Relaxed structures: TaRh2Ni

In TaRh2Ni, every Ni atom was replaced by Cu or Ru. Each began in the structure of TaRh2Ni, and the atoms and the lattice relaxed within its symmetry.

TaRh2Ni (P4/mmm), relaxed in LDA (GPAW):
{"group": "P4/mmm", "cell": {"a": 3.802, "c": 3.668}, "sites": [["Ni", "1c", 0.5, 0.5, 0], ["Rh", "2e", 0, 0.5, 0.5], ["Ta", "1a", 0, 0, 0]]}

TaRh2Ni (P4/mmm), relaxed in optB88-vdW (SIESTA):
{"group": "P4/mmm", "cell": {"a": 3.884, "c": 3.729}, "sites": [["Ni", "1c", 0.5, 0.5, 0], ["Rh", "2e", 0, 0.5, 0.5], ["Ta", "1a", 0, 0, 0]]}

TaRh2Cu (P4/mmm), relaxed in PBEsol (our DFT code):
{"group": "P4/mmm", "cell": {"a": 3.958, "c": 3.529}, "sites": [["Cu", "1c", 0.5, 0.5, 0], ["Rh", "2e", 0, 0.5, 0.5], ["Ta", "1a", 0, 0, 0]]}

TaRh2Cu (P4/mmm), relaxed in LDA (GPAW):
{"group": "P4/mmm", "cell": {"a": 3.928, "c": 3.516}, "sites": [["Cu", "1c", 0.5, 0.5, 0], ["Rh", "2e", 0, 0.5, 0.5], ["Ta", "1a", 0, 0, 0]]}

TaRh2Cu (P4/mmm), relaxed in optB88-vdW (SIESTA):
{"group": "P4/mmm", "cell": {"a": 4.016, "c": 3.566}, "sites": [["Cu", "1c", 0.5, 0.5, 0], ["Rh", "2e", 0, 0.5, 0.5], ["Ta", "1a", 0, 0, 0]]}

TaRh2Ru (P4/mmm), relaxed in LDA (GPAW):
{"group": "P4/mmm", "cell": {"a": 3.811, "c": 3.85}, "sites": [["Rh", "2e", 0, 0.5, 0.5], ["Ru", "1c", 0.5, 0.5, 0], ["Ta", "1a", 0, 0, 0]]}

TaRh2Ru (P4/mmm), relaxed in optB88-vdW (SIESTA):
{"group": "P4/mmm", "cell": {"a": 3.881, "c": 3.928}, "sites": [["Rh", "2e", 0, 0.5, 0.5], ["Ru", "1c", 0.5, 0.5, 0], ["Ta", "1a", 0, 0, 0]]}

TaRh2Ru (P4/mmm), held on the lattice of TaRh2Ni, relaxed in r2SCAN (our DFT code):
{"group": "P4/mmm", "cell": {"a": 3.852, "c": 3.691}, "sites": [["Rh", "2e", 0, 0.5, 0.5], ["Ru", "1c", 0.5, 0.5, 0], ["Ta", "1a", 0, 0, 0]]}

TaRh2Ru (P4/mmm), held on the lattice of TaRh2Ni, relaxed in PBEsol (our DFT code):
{"group": "P4/mmm", "cell": {"a": 3.83, "c": 3.687}, "sites": [["Rh", "2e", 0, 0.5, 0.5], ["Ru", "1c", 0.5, 0.5, 0], ["Ta", "1a", 0, 0, 0]]}

TaRh2Ru (P4/mmm), held on the lattice of TaRh2Ni, relaxed in LDA (GPAW):
{"group": "P4/mmm", "cell": {"a": 3.802, "c": 3.668}, "sites": [["Rh", "2e", 0, 0.5, 0.5], ["Ru", "1c", 0.5, 0.5, 0], ["Ta", "1a", 0, 0, 0]]}

TaRh2Ru (P4/mmm), held on the lattice of TaRh2Ni, relaxed in optB88-vdW (SIESTA):
{"group": "P4/mmm", "cell": {"a": 3.884, "c": 3.729}, "sites": [["Rh", "2e", 0, 0.5, 0.5], ["Ru", "1c", 0.5, 0.5, 0], ["Ta", "1a", 0, 0, 0]]}
